Computed properties of Y2In3BP6 (Cm)

This crystal was built from Sc2Al3BN6 (Cm; itself made from AlN by substitution) by replacing Al by In, then replacing Sc by Y, then replacing N by P.

Quantum ESPRESSO relaxed the cell in PBE, with GBRV 1.5 ultrasoft PBE pseudopotentials, cutoffs of 50 Ry for the orbitals and 400 Ry for the density, and Gaussian smearing of 0.02 eV. That geometry also served for the hybrid HSE06@PBE (GPAW). A copy was also relaxed with the machine-learned potential PET-OMat-S.

Computing times, on virtual CPUs of a shared server
Method | k-points | One run
PBE (Quantum ESPRESSO) | 7×7×3 | 5.9 min on 8 CPUs
HSE06@PBE (GPAW) | 4×4×2 | not given
PET-OMat-S | n/a | under 1 s on 1 CPU
One run is the wall time to compute the 12-atom cell from scratch, at fixed geometry with those k-points, plus any analysis of its bands, orbitals and charges, which differs between methods.

A machine-learned potential finds that this structure, once disturbed, distorts and gains at least 61 meV per atom. The formation energy's elemental references include orthorhombic P.

Monoclinic, Cm (No. 8), with a = 14.565 Å, b = 4.089 Å, c = 9.772 Å, β = 97.1°
B 2a (0.7127, 0, 0.946)
P 2a (0.2235, 0, 0.410), 2a (0.9571, 0, 0.352), 2a (0.9549, 0, 0.752), 2a (0.6938, 0, 0.743), 2a (0.6024, 0, 0.050), 2a (0.2858, 0, 0.002)
In 2a (0.3588, 0, 0.254), 2a (0.4401, 0, 0.896), 2a (0.0945, 0, 0.203)
Y 2a (0.8169, 0, 0.544), 2a (0.0995, 0, 0.608)

At 0 K, PET-OMat-S finds it unstable, with imaginary vibration at the zone centre (down to 194i cm⁻¹).

Property | Method and value
Band gap (eV) | PBE gives 0.30, HSE06@PBE gives 0.92
Formation energy (eV/atom) | PBE gives −0.383, PET-OMat-S gives −0.390
Volume per atom (Å³) | PBE gives 24.06, PET-OMat-S gives 24.05
Harmonic-mean electron mass (m_e) | PBE gives 0.317
Harmonic-mean hole mass (m_e) | PBE gives 0.37

In PBE the gap is direct; the valence edge is mainly P p.